Relaxed structures: IrIn3

Films of IrIn3 with (010) faces were cut to different thicknesses. Each has the bulk's composition, and bare surfaces. The in-plane lattice was held at the bulk's, and all atoms relaxed.

IrIn3 (Pnma), relaxed in PBEsol:
{"group": "Pnma", "cell": {"a": 7.452, "b": 8.308, "c": 5.304}, "sites": [["In", "4c", 0.0115, 0.75, 0.4159], ["In", "8d", 0.1705, 0.5536, 0.8663], ["Ir", "4c", 0.1263, 0.25, 0.0649]]}

The (010) surface of IrIn3 (Pnma), 4.2 Å film, relaxed in PBEsol:
8
Lattice="5.304 0 0 0 7.4523 0 0 0 16.2633" pbc="T T F"
In 4.568 1.21 6.457
In 3.388 4.936 6.457
In 1.995 0.144 8.132
Ir 3.226 2.848 8.132
In 0.657 3.87 8.132
Ir 4.73 6.574 8.132
In 4.568 1.21 9.807
In 3.388 4.936 9.807

The (010) surface of IrIn3 (Pnma), 8.3 Å film, relaxed in PBEsol:
16
Lattice="5.304 0 0 0 7.4523 0 0 0 20.417" pbc="T T F"
In 4.81 1.274 6.676
In 3.146 5 6.676
In 2.097 0.159 7.858
In 0.555 3.885 7.858
Ir 3.093 2.759 8.179
Ir 4.863 6.486 8.179
In 4.447 1.194 9.879
In 3.508 4.92 9.879
In 1.795 2.533 10.538
In 0.856 6.259 10.538
Ir 0.441 0.967 12.238
Ir 2.211 4.693 12.238
In 4.749 3.568 12.559
In 3.207 7.294 12.559
In 2.158 2.452 13.741
In 0.494 6.178 13.741

The (010) surface of IrIn3 (Pnma), 12.5 Å film, relaxed in PBEsol:
24
Lattice="5.304 0 0 0 7.4523 0 0 0 24.5707" pbc="T T F"
In 4.792 1.261 6.627
In 3.164 4.987 6.627
In 2.094 0.155 7.858
In 0.558 3.881 7.858
Ir 3.08 2.749 8.172
Ir 4.876 6.476 8.172
In 4.555 1.224 9.805
In 3.401 4.95 9.805
In 1.889 2.473 10.588
In 0.763 6.199 10.588
Ir 0.416 0.94 12.285
In 4.836 3.652 12.285
Ir 2.236 4.666 12.285
In 3.12 7.378 12.285
In 1.889 2.473 13.983
In 0.763 6.199 13.983
In 4.555 1.224 14.766
In 3.401 4.95 14.766
Ir 3.08 2.749 16.399
Ir 4.876 6.476 16.399
In 2.094 0.155 16.713
In 0.558 3.881 16.713
In 4.792 1.261 17.944
In 3.164 4.987 17.944
